Relaxed structures: Cu2ZnGeTe2Se2

In Cu2ZnGeTe2Se2, every Cu atom was replaced by Li, Ag or Au. Each began in the structure of Cu2ZnGeTe2Se2, and the atoms and the lattice relaxed within its symmetry.

Cu2ZnGeTe2Se2 (P1), relaxed in LDA (GPAW):
8
Lattice="-2.8251 2.8457 5.6562 2.8786 -2.8565 5.6887 2.8256 2.8569 -5.6617" pbc="T T T"
Se 1.353 1.436 -1.409
Zn 2.703 2.848 0.012
Te 4.292 1.359 1.395
Cu 2.867 -0.116 2.849
Ge 0.006 2.971 2.834
Te 1.505 1.425 4.294
Cu -2.675 2.831 5.654
Se -1.387 1.482 7.088

Cu2ZnGeTe2Se2 (P1), relaxed in vdW-DF-C09 (SIESTA):
8
Lattice="-2.8947 2.9102 5.808 2.9495 -2.9353 5.8485 2.8975 2.9382 -5.8207" pbc="T T T"
Se 1.388 1.48 -1.453
Zn 2.767 2.929 0.009
Te 4.399 1.392 1.424
Cu 2.939 -0.129 2.925
Ge -0.001 3.035 2.909
Te 1.541 1.466 4.413
Cu -2.716 2.897 5.804
Se -1.429 1.504 7.292

Li2ZnGeTe2Se2 (P1), relaxed in PBEsol (our DFT code):
8
Lattice="-2.9665 2.9715 5.5047 3.1207 -3.1142 5.6502 2.9751 3.1225 -5.5757" pbc="T T T"
Se 1.579 1.556 -1.411
Zn 2.908 3.029 0.004
Se 1.488 4.437 1.398
Ge 0.01 3.132 2.75
Li 3.068 -0.187 2.83
Te 1.441 1.587 4.257
Li -2.69 2.934 5.494
Te 1.671 -1.525 6.923

Li2ZnGeTe2Se2 (P1), relaxed in vdW-DF-C09 (SIESTA):
8
Lattice="-2.9927 2.9881 5.5883 3.1398 -3.1369 5.7342 3.0016 3.1453 -5.6631" pbc="T T T"
Se 1.566 1.578 -1.444
Zn 2.936 3.045 0
Se 1.499 4.477 1.419
Ge -0.004 3.143 2.788
Li 3.072 -0.18 2.872
Te 1.466 1.608 4.326
Li -2.684 2.952 5.578
Te 1.678 -1.575 7.025

Ag2ZnGeTe2Se2 (P1), relaxed in PBEsol (our DFT code):
8
Lattice="-2.9815 3.0024 5.7385 3.1027 -3.079 5.8374 2.9806 3.0779 -5.7772" pbc="T T T"
Se 1.598 1.529 -1.47
Zn 2.872 3.001 0.01
Se 1.531 4.42 1.484
Ag 3.084 -0.063 2.925
Ge 0.02 3.143 2.875
Te 1.412 1.539 4.394
Ag -2.793 2.928 5.739
Te 1.64 -1.45 7.189

Ag2ZnGeTe2Se2 (P1), relaxed in vdW-DF-C09 (SIESTA):
8
Lattice="-3.1074 2.844 5.5246 3.1704 -3.1197 5.6943 3.1497 3.1606 -5.6695" pbc="T T T"
Se 1.486 1.597 -1.503
Ag 0.499 5.466 -0.46
Zn 2.906 2.784 0.106
Ge -0.043 3.142 2.675
Ag 3.251 0.442 2.925
Te 1.162 1.51 4.382
Te 1.86 -1.666 6.755
Se -1.41 1.247 7.232

Au2ZnGeTe2Se2 (P1), relaxed in PBEsol (our DFT code):
8
Lattice="-2.9956 3.1452 4.9398 3.3789 -3.3673 5.2361 2.9231 3.2968 -5.0462" pbc="T T T"
Se 1.337 1.514 -0.984
Zn 2.684 3.335 0.048
Ge -0.076 3.449 2.566
Au 4.51 0.016 2.657
Te 1.343 1.445 3.468
Au 3.094 2.14 5.215
Te 1.898 -1.309 6.066
Se -1.374 1.597 6.572

Au2ZnGeTe2Se2 (P1), relaxed in LDA (GPAW):
8
Lattice="-2.9715 3.1309 4.8626 3.3497 -3.3699 5.1645 2.8326 3.2333 -4.9775" pbc="T T T"
Se 1.269 1.464 -0.956
Zn 2.597 3.261 0.056
Ge -0.098 3.401 2.548
Au 4.357 -0.067 2.575
Te 1.305 1.396 3.405
Au 3.049 2.118 5.131
Te 1.861 -1.314 5.964
Se -1.308 1.599 6.489

Au2ZnGeTe2Se2 (P1), relaxed in vdW-DF-C09 (SIESTA):
8
Lattice="-3.0806 3.2311 4.6703 3.5044 -3.5958 5.056 2.8651 3.3817 -4.8538" pbc="T T T"
Se 1.209 1.53 -0.885
Zn 2.637 3.387 0.031
Ge -0.151 3.551 2.482
Au 4.532 -0.112 2.55
Te 1.303 1.425 3.166
Au 3.211 1.892 4.908
Te 1.927 -1.437 5.747
Se -1.3 1.648 6.353
